Relaxed structures: GdCuAl3

In GdCuAl3, every Cu atom was replaced by Li, Ni, Ag or Au. Each began in the structure of GdCuAl3, and the atoms and the lattice relaxed within its symmetry.

GdAgAl3 (I4mm), spin-polarized, relaxed in PBEsol (VASP):
{"group": "I4mm", "cell": {"a": 4.177, "c": 11.165}, "sites": [["Ag", "2a", 0, 0, 0.376], ["Al", "2a", 0, 0, 0.596], ["Al", "4b", 0, 0.5, 0.243], ["Gd", "2a", 0, 0, 0.0059]]}

GdAuAl3 (I4mm), spin-polarized, relaxed in PBEsol (VASP):
{"group": "I4mm", "cell": {"a": 4.203, "c": 10.969}, "sites": [["Al", "2a", 0, 0, 0.5956], ["Al", "4b", 0, 0.5, 0.2447], ["Au", "2a", 0, 0, 0.3736], ["Gd", "2a", 0, 0, 0.0054]]}

GdLiAl3 (I4mm), held on the lattice of GdCuAl3, spin-polarized, relaxed in PBEsol (VASP):
{"group": "I4mm", "cell": {"a": 4.131, "c": 10.56}, "sites": [["Al", "2a", 0, 0, 0.5951], ["Al", "4b", 0, 0.5, 0.2477], ["Gd", "2a", 0, 0, 0], ["Li", "2a", 0, 0, 0.3734]]}
